Relaxed structures: Nb3VC2N2

In Nb3VC2N2, every Nb atom was replaced by Hf or Ta. Each began in the structure of Nb3VC2N2, and the atoms and the lattice relaxed within its symmetry.

Hf3VC2N2 (P3m1), held on the lattice of Nb3VC2N2, relaxed in PBEsol (Quantum ESPRESSO):
{"group": "P3m1", "cell": {"a": 2.935, "c": 11.159}, "sites": [["C", "1c", "2/3", "1/3", 0.0165], ["C", "1c", "2/3", "1/3", 0.4954], ["Hf", "1a", 0, 0, 0.3673], ["Hf", "1a", 0, 0, 0.6234], ["Hf", "1a", 0, 0, 0.8827], ["N", "1c", "2/3", "1/3", 0.2359], ["N", "1c", "2/3", "1/3", 0.7538], ["V", "1a", 0, 0, 0.1249]]}
